Relaxed structures: Bi2SeS2

Sheets with different numbers of (001) layers were taken from layered Bi2SeS2, stacked as in the bulk. Indices refer to the conventional cell of the ordered crystal (Pm). On the hexagonal axes of the simpler crystal in which S and Se aren't told apart, (001) is of the type {0001}. Each sheet stands free in vacuum, and its atoms and in-plane lattice relaxed.

A sheet of Bi2SeS2 (Pm), 1 layer, relaxed in PBE+D3(BJ) (VASP):
10
Lattice="4.0413 0 0 0 6.9945 0 0 0 19.907" pbc="T T F"
Se 0 4.661 6.465
S 2.021 1.179 6.732
Bi 2.021 5.824 8.089
Bi 0 2.351 8.17
Se 0 0.002 10.047
S 2.021 3.494 10.039
Bi 0 4.63 11.93
Bi 2.021 1.185 11.989
S 0 2.34 13.426
S 2.021 5.811 13.355

A sheet of Bi2SeS2 (Pm), 2 layers, relaxed in PBE+D3(BJ) (VASP):
20
Lattice="4.0481 0 0 0 7.0044 0 0 0 29.193" pbc="T T F"
Se 0 4.671 6.448
S 2.024 1.178 6.711
Bi 0 2.353 8.146
Bi 2.024 5.834 8.069
Se 0 0.007 10.025
S 2.024 3.493 10.011
Bi 0 4.633 11.89
Bi 2.024 1.19 11.96
S 2.024 5.808 13.315
S 0 2.352 13.392
Se 0 6.968 15.798
S 2.024 3.479 16.045
Bi 2.024 1.132 17.414
Bi 0 4.65 17.483
S 2.024 5.796 19.346
Se 0 2.302 19.363
Bi 0 6.933 21.237
Bi 2.024 3.486 21.3
S 2.024 1.11 22.658
S 0 4.642 22.731
